NbW2Cr4P7 (P3m1)

This crystal was derived from NbW2Mo4P7 (P3m1; itself made from MoP by substitution) by replacing Mo by Cr.

The geometry is from PBEsol (VASP, 500 eV cutoff) under symmetry constraints. Values from the machine-learned potential PET-OMat-S follow a separate relaxation.

Computing times, on virtual CPUs of a shared server
Method | k-points | One run
PBEsol (VASP) | 11×11×2 | 1.9 min on 12 CPUs
TPSS (VASP) | 11×11×2 | 2 min on 16 CPUs
PET-OMat-S | n/a | under 1 s on 1 CPU
One run is the wall time to compute the 14-atom cell from scratch, at fixed geometry with those k-points, plus any analysis of its bands, orbitals and charges, which differs between methods.

The density of states is a broadened average over interpolated bands, and can be 20% or more from the value at the Fermi level itself. The properties listed below are for a state with no moment on Cr. The formation energy's elemental references include orthorhombic P.

The crystal is trigonal (P3m1). Its primitive cell in POSCAR format:
NbW2Cr4P7
1.0
-3.1394 0 0
1.5697 -2.7188 0
0 0 21.524
P Nb Cr W
7 1 4 2
Direct
0.6667 0.3333 0.0742
0.6667 0.3333 0.2077
0.6667 0.3333 0.369
0.6667 0.3333 0.5025
0.6667 0.3333 0.6362
0.6667 0.3333 0.7884
0.6667 0.3333 0.9221
0 0 0.2881
0 0 0.1406
0 0 0.4355
0 0 0.5698
0 0 0.8553
0 0 0.9981
0 0 0.7125

Method | Formation energy (eV/atom) | Volume per atom (Å³) | Bulk modulus (GPa) | Density of states within 0.4 eV of E_F (states/eV per atom)
PBEsol | −0.625 | 13.12 | n/a | 0.57
PET-OMat-S | −0.535 | 13.54 | 196 | n/a

It has no band gap in PBEsol, and the states at the Fermi level are mainly Cr d.

At 0 K, PET-OMat-S finds no imaginary vibration in a supercell of 56 atoms.